Relaxed structures: TiTaNb5N7

In TiTaNb5N7, every Ti atom was replaced by Zr or Hf. Each began in the structure of TiTaNb5N7, and the atoms and the lattice relaxed within its symmetry.

TiTaNb5N7 (Cm), unstable to distortion according to a learned potential, relaxed in PBE (SIESTA):
{"group": "Cm", "cell": {"a": 13.543, "b": 3.097, "c": 7.724, "beta": 112.01}, "sites": [["N", "2a", 0.073, 0.5, 0.7155], ["N", "2a", 0.1396, 0, 0.4265], ["N", "2a", 0.221, 0.5, 0.1585], ["N", "2a", 0.2837, 0, 0.8449], ["N", "2a", 0.3592, 0.5, 0.593], ["N", "2a", 0.4295, 0, 0.2783], ["N", "2a", 0.494, 0.5, 0.9862], ["Nb", "2a", 0.0692, 0.5, 0.1963], ["Nb", "2a", 0.1445, 0, 0.9406], ["Nb", "2a", 0.295, 0, 0.3746], ["Nb", "2a", 0.3522, 0.5, 0.0604], ["Nb", "2a", 0.4906, 0.5, 0.4992], ["Ta", "2a", 0.2142, 0.5, 0.637], ["Ti", "2a", 0.4342, 0, 0.7889]]}

ZrTaNb5N7 (Cm), unstable to distortion according to a learned potential, relaxed in PBE (SIESTA):
{"group": "Cm", "cell": {"a": 13.728, "b": 3.139, "c": 7.789, "beta": 112.2}, "sites": [["N", "2a", 0.0025, 0, 0.014], ["N", "2a", 0.0757, 0.5, 0.7099], ["N", "2a", 0.149, 0, 0.4403], ["N", "2a", 0.2092, 0.5, 0.1527], ["N", "2a", 0.2877, 0, 0.8425], ["N", "2a", 0.3568, 0.5, 0.5743], ["N", "2a", 0.4194, 0, 0.2634], ["Nb", "2a", 0.0696, 0.5, 0.2323], ["Nb", "2a", 0.1538, 0, 0.9365], ["Nb", "2a", 0.2926, 0, 0.3637], ["Nb", "2a", 0.3409, 0.5, 0.055], ["Nb", "2a", 0.4947, 0.5, 0.482], ["Ta", "2a", 0.2107, 0.5, 0.6434], ["Zr", "2a", 0.4373, 0, 0.7901]]}

HfTaNb5N7 (Cm), unstable to distortion according to a learned potential, relaxed in PBE (SIESTA):
{"group": "Cm", "cell": {"a": 13.734, "b": 3.135, "c": 7.774, "beta": 112.2}, "sites": [["Hf", "2a", 0.4374, 0, 0.7899], ["N", "2a", 0.0013, 0, 0.0082], ["N", "2a", 0.0733, 0.5, 0.7108], ["N", "2a", 0.1494, 0, 0.4412], ["N", "2a", 0.2085, 0.5, 0.1519], ["N", "2a", 0.29, 0, 0.8429], ["N", "2a", 0.3582, 0.5, 0.5792], ["N", "2a", 0.4197, 0, 0.2619], ["Nb", "2a", 0.0703, 0.5, 0.2339], ["Nb", "2a", 0.1547, 0, 0.9351], ["Nb", "2a", 0.2928, 0, 0.3637], ["Nb", "2a", 0.3402, 0.5, 0.056], ["Nb", "2a", 0.4946, 0.5, 0.4801], ["Ta", "2a", 0.2095, 0.5, 0.6452]]}
